Relaxed structures from a DFT study of B on Ga's site in GaN (P63mc)

They can include metastable forms and reference structures, such as a clean host or a free molecule. Learned potentials proposed many of the starting structures, and made any amorphous part.

A periodic cell (BGa35N36), relaxed in r2SCAN:
72
Lattice="9.5516 0 0 4.7758 8.2719 0 0 0 10.3689" pbc="T T T"
B 9.552 1.841 0.011
Ga 3.136 1.857 0.004
Ga 6.429 1.855 0.005
Ga 7.98 4.543 0.004
Ga 11.139 4.542 0.004
Ga 4.783 4.599 0.005
Ga 6.335 7.396 0.004
Ga 9.558 7.356 0.007
Ga 12.781 7.394 0.005
N 9.555 1.836 1.66
N 3.189 1.84 1.951
N 6.37 1.839 1.951
N 4.779 4.593 1.961
N 7.96 4.593 1.95
N 11.151 4.593 1.95
N 6.369 7.348 1.95
N 12.741 7.347 1.951
N 9.555 7.351 1.96
Ga 1.566 0.935 2.514
Ga 7.991 0.933 2.515
Ga 9.556 3.641 2.514
Ga 4.779 0.919 2.592
Ga 3.187 3.675 2.599
Ga 6.372 3.674 2.598
Ga 4.779 6.433 2.598
Ga 7.961 6.431 2.591
Ga 11.148 6.431 2.592
N 1.587 0.929 4.49
N 7.98 0.929 4.49
N 9.56 3.663 4.489
N 4.785 0.926 4.553
N 3.189 3.677 4.556
N 6.379 3.678 4.556
N 4.785 6.44 4.555
N 7.966 6.434 4.552
N 11.155 6.435 4.553
Ga 3.178 1.833 5.183
Ga 6.391 1.834 5.184
Ga 9.559 1.841 5.161
Ga 4.784 4.599 5.185
Ga 7.982 4.589 5.184
Ga 11.138 4.59 5.182
Ga 6.376 7.372 5.184
Ga 9.559 7.356 5.186
Ga 12.745 7.372 5.184
N 9.554 1.836 7.096
N 4.779 4.594 7.135
N 9.554 7.351 7.14
N 3.167 1.825 7.156
N 6.39 1.824 7.157
N 7.983 4.582 7.156
N 11.127 4.583 7.155
N 6.371 7.376 7.157
N 12.737 7.375 7.157
Ga 1.549 0.946 7.834
Ga 4.779 0.916 7.779
Ga 8.008 0.944 7.833
Ga 9.556 3.621 7.832
Ga 3.186 3.675 7.771
Ga 6.372 3.675 7.772
Ga 4.779 6.434 7.772
Ga 7.963 6.433 7.779
Ga 11.145 6.433 7.779
N 4.783 0.93 9.738
N 3.196 3.681 9.721
N 6.37 3.681 9.722
N 4.784 6.433 9.723
N 7.96 6.431 9.739
N 11.157 6.432 9.738
N 1.368 1.062 9.825
N 8.194 1.053 9.825
N 9.564 3.408 9.823

A periodic cell (BGa35N36, charge +2), relaxed in r2SCAN:
72
Lattice="9.5516 0 0 4.7758 8.2719 0 0 0 10.3689" pbc="T T T"
Ga 4.785 4.589 0.031
Ga 7.978 4.591 0.026
Ga 11.135 4.576 0.028
Ga 6.282 7.316 0.021
Ga 9.561 7.332 0.032
Ga 12.824 7.305 0.02
Ga 3.39 1.979 0.107
Ga 6.232 1.974 0.099
B 9.551 2.021 0.119
N 9.551 1.917 1.692
N 6.355 7.368 1.945
N 12.748 7.364 1.944
N 3.19 1.84 1.964
N 6.374 1.843 1.965
N 4.777 4.585 1.973
N 7.944 4.623 1.958
N 11.159 4.617 1.959
N 9.554 7.36 1.97
Ga 1.545 0.945 2.521
Ga 8.011 0.94 2.525
Ga 3.173 3.704 2.642
Ga 6.382 3.705 2.642
Ga 9.55 3.709 2.552
Ga 4.777 6.436 2.616
Ga 11.153 6.449 2.613
Ga 7.952 6.455 2.611
Ga 4.782 0.894 2.651
N 1.579 0.937 4.48
N 7.98 0.933 4.482
N 9.554 3.699 4.497
N 4.781 0.937 4.587
N 3.179 3.676 4.58
N 6.382 3.678 4.58
N 4.78 6.433 4.556
N 7.958 6.448 4.56
N 11.154 6.446 4.561
Ga 9.555 1.873 5.123
Ga 3.158 1.833 5.195
Ga 6.403 1.835 5.194
Ga 4.779 4.595 5.191
Ga 7.981 4.608 5.2
Ga 11.13 4.606 5.199
Ga 6.365 7.375 5.174
Ga 9.556 7.352 5.196
Ga 12.746 7.373 5.175
N 9.543 1.887 7.04
N 4.774 4.567 7.139
N 6.352 7.369 7.149
N 12.745 7.364 7.149
N 3.142 1.81 7.195
N 6.403 1.812 7.189
N 7.973 4.597 7.174
N 11.126 4.594 7.173
N 9.55 7.353 7.15
Ga 1.484 0.938 7.745
Ga 4.776 0.909 7.749
Ga 8.051 0.933 7.745
Ga 9.549 3.646 7.828
Ga 3.172 3.672 7.755
Ga 6.376 3.674 7.756
Ga 4.774 6.406 7.752
Ga 7.952 6.449 7.772
Ga 11.146 6.444 7.772
N 0.774 0.89 9.702
N 4.804 0.91 9.73
N 8.736 0.87 9.703
N 3.173 3.668 9.719
N 6.394 3.675 9.719
N 4.782 6.343 9.703
N 7.943 6.47 9.74
N 11.168 6.454 9.74
N 9.556 3.471 9.851

A periodic cell (BGa69N70), relaxed in r2SCAN:
140
Lattice="9.5516 5.5146 -5.1844 3.1839 11.0292 5.1844 11.1435 -2.7573 5.1844" pbc="T T T"
N 9.551 7.353 -3.523
N 7.968 4.598 -3.239
N 11.142 4.594 -3.24
Ga 7.994 6.454 -2.67
Ga 11.109 6.452 -2.675
Ga 6.372 3.683 -2.603
Ga 9.553 3.671 -2.595
N 7.974 6.441 -0.695
N 11.127 6.442 -0.7
N 9.551 9.171 -0.7
N 6.367 3.676 -0.65
N 9.557 3.667 -0.642
N 12.752 3.674 -0.641
N 15.977 3.685 -0.636
N 14.328 6.432 -0.649
N 12.739 9.192 -0.649
N 11.143 11.949 -0.649
Ga 6.339 1.836 -0.012
Ga 9.55 1.828 0.006
Ga 12.727 1.833 0.007
Ga 3.103 1.85 -0.008
Ga 4.772 4.594 -0.01
Ga 7.963 4.601 -0.025
Ga 11.15 4.605 -0.024
Ga 14.355 4.595 -0.006
Ga 17.592 4.611 -0.002
Ga 12.726 7.348 -0.027
Ga 6.374 7.353 -0.025
Ga 9.551 7.352 -0.016
Ga 15.92 7.35 -0.006
Ga 7.971 10.111 -0.024
Ga 11.135 10.104 -0.027
Ga 14.333 10.113 -0.009
Ga 12.734 12.87 -0.006
N 3.178 1.842 1.94
N 6.362 1.836 1.942
N 15.918 1.838 1.947
N 1.592 4.591 1.94
N 4.777 4.597 1.943
N 7.966 4.595 1.936
N 11.145 4.599 1.935
N 17.517 4.602 1.946
N 12.727 7.348 1.933
N 6.371 7.359 1.937
N 9.552 7.353 1.939
N 15.913 7.35 1.947
N 19.101 7.353 1.945
N 7.963 10.11 1.935
N 11.135 10.107 1.932
N 14.326 10.11 1.944
N 17.514 10.109 1.944
N 12.729 12.864 1.947
N 15.919 12.871 1.944
N 4.784 -0.92 1.953
N 9.567 1.821 1.969
N 12.714 1.82 1.969
N 14.326 4.589 1.951
N 9.545 12.87 1.951
Ga 20.694 6.396 2.51
Ga 4.767 0.921 2.583
Ga 7.955 0.921 2.587
Ga 11.14 0.863 2.641
Ga 14.326 0.919 2.587
Ga 3.185 3.678 2.584
Ga 6.37 3.677 2.579
Ga 9.56 3.668 2.58
Ga 12.729 3.666 2.583
Ga 15.927 3.678 2.582
Ga 4.777 6.437 2.579
Ga 7.96 6.434 2.581
Ga 11.141 6.432 2.587
Ga 14.319 6.432 2.587
Ga 17.506 6.439 2.589
Ga 6.364 9.203 2.58
Ga 9.549 9.191 2.587
Ga 12.729 9.188 2.573
Ga 15.919 9.19 2.582
Ga 19.107 9.193 2.586
Ga 7.946 11.949 2.583
Ga 11.137 11.943 2.587
Ga 17.51 11.949 2.588
Ga 14.325 11.95 2.582
Ga 15.922 14.71 2.586
N 7.958 0.92 4.536
N 14.328 0.919 4.535
N 9.573 3.629 4.539
N 12.713 3.623 4.54
N 6.372 3.673 4.534
N 15.92 3.675 4.535
N 4.776 6.438 4.534
N 7.956 6.431 4.537
N 11.143 6.426 4.546
N 14.316 6.423 4.548
N 17.507 6.442 4.542
N 3.185 9.189 4.537
N 6.338 9.232 4.54
N 9.545 9.193 4.546
N 12.729 9.186 4.527
N 15.918 9.187 4.533
N 19.111 9.206 4.544
N 11.129 11.942 4.548
N 14.324 11.948 4.533
N 17.515 11.95 4.548
N 7.903 11.955 4.54
N 20.733 11.993 4.549
N 9.783 -1.704 4.631
N 12.503 -1.706 4.629
N 11.142 0.65 4.629
B 11.141 -0.918 5.186
Ga 9.577 1.769 5.179
Ga 12.706 1.763 5.177
Ga 7.972 4.578 5.174
Ga 11.145 4.582 5.183
Ga 14.312 4.571 5.173
Ga 6.359 7.372 5.174
Ga 9.548 7.35 5.184
Ga 12.731 7.359 5.196
Ga 15.91 7.356 5.19
Ga 7.949 10.118 5.183
Ga 11.147 10.103 5.196
Ga 14.323 10.107 5.162
Ga 17.503 10.105 5.191
Ga 20.709 10.134 5.179
Ga 4.729 10.168 5.178
Ga 19.115 12.874 5.18
Ga 22.341 12.931 5.182
N 11.146 4.605 7.137
N 14.323 4.593 7.127
N 9.553 7.354 7.138
N 14.325 10.109 7.095
N 12.74 7.379 7.157
N 15.912 7.376 7.153
N 11.168 10.102 7.157
N 17.484 10.101 7.154
Ga 12.732 3.67 7.767
Ga 11.151 6.446 7.779
Ga 14.326 6.431 7.772
Ga 9.565 9.193 7.779
Ga 12.783 9.22 7.829
Ga 15.868 9.218 7.826

A periodic cell (BGa35N36), relaxed in HSE06:
72
Lattice="9.5516 0 0 4.7758 8.2719 0 0 0 10.3689" pbc="T T T"
B 9.556 1.838 0.006
Ga 3.136 1.857 0.002
Ga 6.429 1.856 0.002
Ga 7.985 4.545 0.001
Ga 11.136 4.541 0.003
Ga 4.785 4.598 0.005
Ga 6.337 7.397 0
Ga 9.561 7.356 0.009
Ga 12.783 7.396 0.002
N 9.554 1.837 1.662
N 7.958 4.594 1.949
N 6.368 7.347 1.948
N 12.741 7.348 1.95
N 3.189 1.841 1.95
N 6.369 1.841 1.95
N 4.779 4.594 1.963
N 11.151 4.593 1.951
N 9.554 7.351 1.964
Ga 1.567 0.934 2.508
Ga 7.99 0.934 2.511
Ga 9.554 3.642 2.51
Ga 4.779 0.92 2.593
Ga 3.187 3.675 2.6
Ga 6.372 3.675 2.6
Ga 4.779 6.434 2.599
Ga 7.96 6.431 2.592
Ga 11.148 6.431 2.593
N 1.586 0.929 4.485
N 7.98 0.929 4.488
N 9.559 3.663 4.486
N 4.782 0.925 4.555
N 3.188 3.677 4.558
N 6.378 3.676 4.558
N 4.782 6.44 4.557
N 7.964 6.435 4.554
N 11.154 6.433 4.555
Ga 3.174 1.832 5.183
Ga 6.391 1.832 5.183
Ga 9.559 1.84 5.157
Ga 4.783 4.598 5.188
Ga 7.982 4.588 5.182
Ga 11.135 4.588 5.183
Ga 6.373 7.374 5.181
Ga 9.559 7.355 5.188
Ga 12.743 7.373 5.183
N 9.554 1.836 7.093
N 4.779 4.594 7.14
N 9.555 7.351 7.144
N 3.169 1.825 7.157
N 6.39 1.825 7.158
N 7.983 4.583 7.156
N 11.127 4.583 7.157
N 6.371 7.373 7.155
N 12.737 7.374 7.157
Ga 1.549 0.945 7.827
Ga 4.779 0.917 7.783
Ga 8.009 0.945 7.829
Ga 9.555 3.62 7.829
Ga 3.185 3.674 7.775
Ga 6.374 3.674 7.775
Ga 4.779 6.436 7.775
Ga 7.963 6.433 7.782
Ga 11.146 6.433 7.783
N 4.784 0.929 9.743
N 3.196 3.683 9.726
N 6.374 3.683 9.727
N 4.785 6.432 9.727
N 7.963 6.434 9.742
N 11.159 6.432 9.743
N 1.377 1.058 9.817
N 8.19 1.052 9.821
N 9.564 3.412 9.819

A periodic cell (BGa35N36, charge +2), relaxed in HSE06:
72
Lattice="9.5516 0 0 4.7758 8.2719 0 0 0 10.3689" pbc="T T T"
Ga 4.783 4.596 0.026
Ga 7.981 4.586 0.025
Ga 11.129 4.576 0.028
Ga 6.282 7.317 0.022
Ga 9.559 7.335 0.04
Ga 12.824 7.31 0.022
Ga 3.388 1.985 0.114
Ga 6.222 1.979 0.102
B 9.553 2.015 0.113
N 9.551 1.913 1.69
N 6.354 7.366 1.946
N 12.751 7.363 1.946
N 3.189 1.841 1.965
N 6.37 1.843 1.961
N 4.776 4.582 1.97
N 7.946 4.622 1.958
N 11.158 4.619 1.961
N 9.553 7.36 1.978
Ga 1.545 0.943 2.518
Ga 8.008 0.94 2.52
Ga 9.55 3.705 2.547
Ga 3.171 3.705 2.643
Ga 6.382 3.706 2.64
Ga 4.777 6.432 2.619
Ga 7.951 6.452 2.613
Ga 11.154 6.45 2.615
Ga 4.78 0.894 2.654
N 1.583 0.937 4.477
N 7.977 0.934 4.478
N 9.555 3.702 4.494
N 4.78 0.934 4.587
N 3.18 3.676 4.579
N 6.381 3.677 4.576
N 4.781 6.433 4.558
N 7.96 6.449 4.563
N 11.152 6.446 4.564
Ga 9.555 1.873 5.111
Ga 3.161 1.835 5.195
Ga 6.399 1.836 5.192
Ga 4.781 4.594 5.194
Ga 7.978 4.607 5.199
Ga 11.132 4.605 5.2
Ga 6.365 7.375 5.173
Ga 9.556 7.354 5.205
Ga 12.746 7.373 5.174
N 9.546 1.886 7.029
N 4.775 4.566 7.144
N 6.354 7.367 7.15
N 12.746 7.363 7.149
N 3.143 1.81 7.196
N 6.406 1.812 7.189
N 7.977 4.599 7.174
N 11.125 4.595 7.176
N 9.551 7.352 7.16
Ga 1.485 0.937 7.734
Ga 4.777 0.911 7.749
Ga 8.056 0.933 7.735
Ga 9.55 3.643 7.823
Ga 3.171 3.671 7.755
Ga 6.381 3.673 7.753
Ga 4.775 6.406 7.752
Ga 7.952 6.447 7.779
Ga 11.149 6.443 7.779
N 0.778 0.886 9.694
N 4.797 0.917 9.737
N 8.738 0.865 9.693
N 3.17 3.668 9.725
N 6.392 3.673 9.721
N 4.781 6.349 9.707
N 7.943 6.47 9.748
N 11.168 6.458 9.748
N 9.557 3.469 9.847

A periodic cell (BGa35N36, charge +2), relaxed in DD-RSH-CAM:
72
Lattice="9.5516 0 0 4.7758 8.2719 0 0 0 10.3689" pbc="T T T"
Ga 4.784 4.598 0.018
Ga 7.973 4.586 0.022
Ga 11.14 4.577 0.022
Ga 6.278 7.314 0.014
Ga 9.559 7.34 0.025
Ga 12.829 7.307 0.014
Ga 3.391 1.992 0.138
Ga 6.213 1.985 0.115
B 9.553 2.009 0.112
N 9.55 1.909 1.689
N 6.352 7.364 1.945
N 12.749 7.361 1.946
N 3.186 1.843 1.985
N 6.369 1.845 1.974
N 4.775 4.584 1.975
N 7.94 4.623 1.96
N 11.159 4.62 1.961
N 9.552 7.36 1.975
Ga 1.542 0.939 2.515
Ga 8.009 0.937 2.516
Ga 9.549 3.705 2.526
Ga 4.776 6.435 2.633
Ga 7.95 6.453 2.622
Ga 11.151 6.45 2.623
Ga 4.78 0.89 2.664
Ga 3.169 3.71 2.659
Ga 6.38 3.709 2.657
N 1.58 0.938 4.484
N 7.983 0.935 4.484
N 9.557 3.7 4.485
N 4.783 0.936 4.592
N 3.18 3.681 4.589
N 6.385 3.681 4.588
N 4.783 6.435 4.569
N 7.961 6.448 4.569
N 11.155 6.447 4.569
Ga 9.556 1.879 5.127
Ga 3.161 1.836 5.186
Ga 6.403 1.836 5.187
Ga 4.782 4.595 5.194
Ga 7.987 4.606 5.198
Ga 11.127 4.605 5.197
Ga 6.369 7.376 5.177
Ga 9.558 7.353 5.196
Ga 12.746 7.374 5.177
N 9.546 1.892 7.04
N 4.774 4.562 7.14
N 6.354 7.365 7.148
N 12.744 7.362 7.148
N 3.141 1.806 7.185
N 6.408 1.807 7.183
N 7.981 4.595 7.179
N 11.12 4.592 7.179
N 9.55 7.351 7.154
Ga 1.487 0.934 7.718
Ga 4.775 0.911 7.731
Ga 8.058 0.929 7.72
Ga 3.169 3.665 7.739
Ga 6.381 3.667 7.737
Ga 4.774 6.404 7.733
Ga 9.55 3.644 7.849
Ga 7.954 6.447 7.777
Ga 11.146 6.443 7.775
N 0.782 0.887 9.691
N 4.793 0.926 9.733
N 8.737 0.866 9.689
N 3.174 3.664 9.718
N 6.391 3.671 9.714
N 4.781 6.347 9.694
N 7.942 6.469 9.745
N 11.169 6.46 9.743
N 9.557 3.471 9.862

A periodic cell (BGa35N36), relaxed in DD-RSH-CAM:
72
Lattice="9.5516 0 0 4.7758 8.2719 0 0 0 10.3689" pbc="T T T"
B 9.556 1.838 0.017
Ga 3.138 1.863 0
Ga 6.427 1.861 -0.001
Ga 11.141 4.54 0.001
Ga 9.562 7.356 0.001
Ga 12.786 7.392 -0.001
N 9.553 1.836 1.671
N 3.19 1.843 1.948
N 6.365 1.841 1.947
N 7.954 4.593 1.946
N 11.152 4.593 1.948
N 6.366 7.343 1.945
N 12.74 7.344 1.947
N 4.778 4.593 1.959
N 9.553 7.35 1.957
Ga 1.57 0.931 2.5
Ga 7.985 0.931 2.503
Ga 9.553 3.646 2.502
Ga 4.777 0.918 2.589
Ga 3.187 3.675 2.602
Ga 6.369 3.675 2.601
Ga 4.778 6.431 2.6
Ga 7.959 6.431 2.587
Ga 11.146 6.431 2.589
N 1.583 0.934 4.482
N 7.987 0.933 4.485
N 9.561 3.659 4.485
N 4.785 0.927 4.553
N 3.189 3.678 4.559
N 6.382 3.676 4.558
N 4.784 6.443 4.557
N 7.965 6.435 4.551
N 11.157 6.434 4.553
Ga 3.174 1.832 5.182
Ga 6.394 1.831 5.183
Ga 9.561 1.842 5.179
Ga 4.786 4.6 5.183
Ga 7.986 4.588 5.182
Ga 11.135 4.588 5.184
Ga 6.376 7.378 5.18
Ga 9.561 7.356 5.183
Ga 12.745 7.377 5.183
N 9.553 1.836 7.114
N 4.779 4.594 7.135
N 9.553 7.35 7.139
N 3.164 1.821 7.158
N 6.393 1.82 7.159
N 7.987 4.581 7.157
N 11.121 4.581 7.159
N 6.371 7.378 7.155
N 12.735 7.378 7.159
Ga 4.778 0.916 7.78
Ga 3.183 3.673 7.766
Ga 6.374 3.672 7.767
Ga 4.778 6.436 7.767
Ga 7.962 6.432 7.778
Ga 11.144 6.433 7.78
Ga 1.549 0.944 7.851
Ga 8.008 0.944 7.853
Ga 9.554 3.621 7.853
N 4.783 0.93 9.739
N 3.198 3.684 9.719
N 6.374 3.684 9.72
N 4.786 6.431 9.72
N 7.962 6.434 9.739
N 11.16 6.431 9.739
N 1.377 1.059 9.833
N 8.189 1.052 9.837
N 9.564 3.412 9.836
Ga 7.981 4.545 10.368
Ga 4.786 4.599 10.368
Ga 6.335 7.394 10.366
